Magnetic moments of K2Hf4Cr2O13 (C2/m)

The starting structure is that of K2Fe2Nb4O13 (C2/m), with Fe replaced by Cr, and Nb replaced by Hf. With Hf_pv and the usual pseudopotentials for O and N, hafnium's oxides and nitrides have formation energies up to about 0.1 eV per atom more negative than with more precise ones.

Method
VASP relaxed the atoms and the lattice in PBE+U, with PBE PAW potentials (O, K_sv, Cr_pv, Hf_pv), a 520 eV cutoff, Gaussian smearing of 0.05 eV, U = 3.7 eV on Cr d and 6×6×3 k-points along the computed cell's own vectors. r2SCAN was run once at that geometry, with no U, from the same starting spins. Its potential for Cr has the 3p shell in the core. The spins are collinear and spin–orbit coupling is left out, so no moment has an orbital part. An atom's moment is the part within a sphere round it, so the atoms' moments needn't add up to the cell's. In a test, such moments on V to Ni lay typically 0.2 to 0.4 μB from measured ordered moments. In a test, a search of spin orders like the one below ended with antiparallel spins for three in four known antiferromagnets, and with parallel ones for seven in eight ferromagnets.

Computing times, on virtual CPUs of a shared Intel Xeon server
Method | k-points | Work | Runs | Total CPU time
PBE+U (VASP) | 6×6×3 | 1 cell of 21 atoms, relaxed | 3 | 2.7 h
r2SCAN (VASP) | 6×6×3 | 1 cell of 21 atoms, fixed geometry | 1 | 2.1 h
A total includes any relaxation, mostly from another method's geometry, and further runs for band edges, spin states, other properties or references, whose cells and meshes can differ.

The PBE+U formation energy is against the pure elements, each relaxed by the same method but with no U on Cr. It includes the fitted corrections of Wang et al. (2021) that the Materials Project uses: −0.687 eV for each O and −1.999 eV for each Cr. In a test on known compounds, such values lay typically 0.05 eV per atom from measured enthalpies, and over 0.18 in one case of ten. It doesn't show whether the crystal is stable against other compounds.

Structure
The crystal is monoclinic (C2/m). Its 21-atom cell in extended XYZ format, in Å:
21
Lattice="0 -4.001 0 -7.8976 2.0005 -0.1764 1.4507 0 -9.5073" pbc="T T T"
O -1.526 -2 -6.019
O -4.921 0 -3.665
O 0.725 0 -4.754
O -1.886 -2 -8.847
O -4.561 0 -0.837
O -2.094 0 -3.936
O -4.353 -2 -5.748
O 0.019 0 -7.514
O -3.687 -2 -2.493
O -2.76 0 -7.19
O -6.466 -2 -2.169
O -1.973 0 -1.23
O -4.474 -2 -8.454
K -0.457 -2.001 -2.42
K -5.99 0 -7.263
Cr -3.184 -2 -7.073
Cr -3.263 0 -2.61
Hf -5.122 -2.001 -0.764
Hf -5.414 -2 -3.977
Hf -1.325 0 -8.919
Hf -1.033 0 -5.706

Spin moments in μB, in the same order of atoms:
PBE+U: −0.04 −0.04 −0.01 −0.01 −0.01 −0.08 −0.08 −0.01 −0.01 −0.01 −0.01 −0.04 −0.04 0.00 0.00 2.14 2.14 0.01 0.01 0.01 0.01
r2SCAN: −0.04 −0.04 −0.02 −0.01 −0.01 −0.06 −0.06 −0.01 0.02 0.02 −0.01 −0.02 −0.02 0.00 0.00 2.06 2.06 0.01 0.02 0.01 0.02

Results
Net spin moment of the 21-atom cell: PBE+U gives 4.00 μB, r2SCAN gives 4.00 μB
Formation energy: PBE+U gives −3.134 eV/atom
Volume: PBE+U gives 14.35 Å³ per atom

In PBE+U the state given has parallel spins, and a gap at the computed k-points. Its spins started with sizes of 4 μB on Cr. The crystal was first relaxed from a start with parallel spins, and one other pattern of signs was then tried at that geometry. The first state is the one given. The other had antiparallel spins that cancel, and lay 8 meV per atom of Cr above it. So small a difference leaves the true order open. The relaxation kept the symmetry of the atoms and their starting spins. Any distortions of under 0.02 Å were then averaged out.